Relaxed structures: Hf4ZrSe5Te5

In Hf4ZrSe5Te5, every Zr atom was replaced by Ti, Mo, Sn or Pt. Each began in the structure of Hf4ZrSe5Te5, and the atoms and the lattice relaxed within its symmetry.

Hf4ZrSe5Te5 (P3m1), relaxed in rev-vdW-DF2 (VASP):
{"group": "P3m1", "cell": {"a": 3.823, "c": 32.438}, "sites": [["Hf", "1a", 0, 0, 0.1955], ["Hf", "1a", 0, 0, 0.5956], ["Hf", "1a", 0, 0, 0.7974], ["Hf", "1a", 0, 0, 0.9971], ["Se", "1b", "1/3", "2/3", 0.4575], ["Se", "1b", "1/3", "2/3", 0.8451], ["Se", "1c", "2/3", "1/3", 0.1492], ["Se", "1c", "2/3", "1/3", 0.5496], ["Se", "1c", "2/3", "1/3", 0.7497], ["Te", "1b", "1/3", "2/3", 0.0537], ["Te", "1b", "1/3", "2/3", 0.253], ["Te", "1b", "1/3", "2/3", 0.6532], ["Te", "1c", "2/3", "1/3", 0.352], ["Te", "1c", "2/3", "1/3", 0.9407], ["Zr", "1a", 0, 0, 0.4106]]}

Hf4TiSe5Te5 (P3m1), relaxed in rev-vdW-DF2 (VASP):
{"group": "P3m1", "cell": {"a": 3.785, "c": 32.3}, "sites": [["Hf", "1a", 0, 0, 0.1979], ["Hf", "1a", 0, 0, 0.5928], ["Hf", "1a", 0, 0, 0.7964], ["Hf", "1a", 0, 0, 0.998], ["Se", "1b", "1/3", "2/3", 0.4536], ["Se", "1b", "1/3", "2/3", 0.8449], ["Se", "1c", "2/3", "1/3", 0.1507], ["Se", "1c", "2/3", "1/3", 0.546], ["Se", "1c", "2/3", "1/3", 0.748], ["Te", "1b", "1/3", "2/3", 0.0553], ["Te", "1b", "1/3", "2/3", 0.256], ["Te", "1b", "1/3", "2/3", 0.6511], ["Te", "1c", "2/3", "1/3", 0.3566], ["Te", "1c", "2/3", "1/3", 0.9407], ["Ti", "1a", 0, 0, 0.412]]}

Hf4MoSe5Te5 (P3m1), unstable to distortion according to a learned potential, relaxed in rev-vdW-DF2 (VASP):
{"group": "P3m1", "cell": {"a": 3.751, "c": 32.285}, "sites": [["Hf", "1a", 0, 0, 0.1991], ["Hf", "1a", 0, 0, 0.5917], ["Hf", "1a", 0, 0, 0.7959], ["Hf", "1a", 0, 0, 0.9982], ["Mo", "1a", 0, 0, 0.4112], ["Se", "1b", "1/3", "2/3", 0.4554], ["Se", "1b", "1/3", "2/3", 0.8448], ["Se", "1c", "2/3", "1/3", 0.1515], ["Se", "1c", "2/3", "1/3", 0.5442], ["Se", "1c", "2/3", "1/3", 0.747], ["Te", "1b", "1/3", "2/3", 0.056], ["Te", "1b", "1/3", "2/3", 0.2577], ["Te", "1b", "1/3", "2/3", 0.6504], ["Te", "1c", "2/3", "1/3", 0.3563], ["Te", "1c", "2/3", "1/3", 0.9405]]}

Hf4SnSe5Te5 (P3m1), relaxed in rev-vdW-DF2 (VASP):
{"group": "P3m1", "cell": {"a": 3.845, "c": 32.568}, "sites": [["Hf", "1a", 0, 0, 0.193], ["Hf", "1a", 0, 0, 0.5975], ["Hf", "1a", 0, 0, 0.7979], ["Hf", "1a", 0, 0, 0.9962], ["Se", "1b", "1/3", "2/3", 0.4603], ["Se", "1b", "1/3", "2/3", 0.8451], ["Se", "1c", "2/3", "1/3", 0.1473], ["Se", "1c", "2/3", "1/3", 0.5519], ["Se", "1c", "2/3", "1/3", 0.7508], ["Sn", "1a", 0, 0, 0.4111], ["Te", "1b", "1/3", "2/3", 0.0522], ["Te", "1b", "1/3", "2/3", 0.2501], ["Te", "1b", "1/3", "2/3", 0.6545], ["Te", "1c", "2/3", "1/3", 0.3518], ["Te", "1c", "2/3", "1/3", 0.9403]]}

Hf4PtSe5Te5 (P3m1), relaxed in rev-vdW-DF2 (VASP):
{"group": "P3m1", "cell": {"a": 3.834, "c": 31.509}, "sites": [["Hf", "1a", 0, 0, 0.2035], ["Hf", "1a", 0, 0, 0.5875], ["Hf", "1a", 0, 0, 0.7946], ["Hf", "1a", 0, 0, 0.9997], ["Pt", "1a", 0, 0, 0.4082], ["Se", "1b", "1/3", "2/3", 0.4501], ["Se", "1b", "1/3", "2/3", 0.8436], ["Se", "1c", "2/3", "1/3", 0.1559], ["Se", "1c", "2/3", "1/3", 0.5401], ["Se", "1c", "2/3", "1/3", 0.7457], ["Te", "1b", "1/3", "2/3", 0.0578], ["Te", "1b", "1/3", "2/3", 0.2625], ["Te", "1b", "1/3", "2/3", 0.6466], ["Te", "1c", "2/3", "1/3", 0.3626], ["Te", "1c", "2/3", "1/3", 0.9418]]}
